Computed properties of Nb3Mo2Rh (P4/mmm)

This crystal was modelled from Ta3Mo2Rh (P4/mmm) by replacing Ta by Nb.

How was it computed?
Our DFT code relaxed the cell in r2SCAN, with our DFT code's soft PAW datasets, plane waves to 500 eV, Gaussian smearing of 0.1 eV. A copy was also relaxed with PBEsol (our DFT code).

Computing times, on virtual CPUs of a shared AMD EPYC server
Method | k-points | One run
r2SCAN (our DFT code) | 12×12×4 | 36 s on 1 CPU
PBEsol (our DFT code) | 12×12×4 | 36 s on 1 CPU
rSCAN (GPAW) | 12×12×4 | not given
HSE06 (our DFT code) | 10×10×3 | 37 s on 4 CPUs
HSEsol+SOC (our DFT code) | 10×10×3 | 1.8 min on 12 CPUs
One run is the wall time to compute the 6-atom cell from scratch, at fixed geometry with those k-points, plus any analysis of its bands, orbitals and charges, which differs between methods.

The plasma energy is the unscreened one, from the bands' slopes on the Fermi surface, which was sampled on a fine grid of its own, and not on the k-mesh. It is not the plasmon's energy, which is shifted by transitions between bands. Among metals that have been measured, Drude fits to optical data mostly come within 10% of such values for simple and noble metals. They are up to about 40% lower for transition metals and their compounds, and lower still for strongly correlated ones. The mean over directions is a root mean square. The resistivity is only the part that phonons cause in a perfect, ordered crystal, by the Boltzmann equation with harmonic phonons and no thermal expansion. In tests, half of 74 compounds measured 1.1 to 2 times r2SCAN's value, or 1.2 to 2.1 times PBEsol's, in part from their defects. A quarter measured more, carbides often several times as much, and a few about a third less than was computed. The mean over directions is the inverse of the mean conductivity, and is near a polycrystal's value.

What does the calculation predict?
Method | Formation energy (eV/atom) | Volume per atom (Å³) | Resistivity from phonons at 300 K (mean over directions), in μΩ cm | Drude plasma energy (mean over directions), in eV
r2SCAN | −0.230 | 16.48 | 22.9 | 4.31
PBEsol | −0.201 | 16.11 | 23.4 | 4.41

It has no band gap in r2SCAN, and the states at the Fermi level are mainly Nb d and Mo d. It has none in HSE06 or HSEsol+SOC either.

What is known of its stability?
At 0 K, r2SCAN finds no imaginary vibration in a supercell of 192 atoms.

Where are the atoms?
Tetragonal, P4/mmm (No. 123), with a = 3.219 Å, c = 9.547 Å
Mo 2h (1/2, 1/2, 0.171)
Rh 1d (1/2, 1/2, 1/2)
Nb 1a (0, 0, 0), 2g (0, 0, 0.330)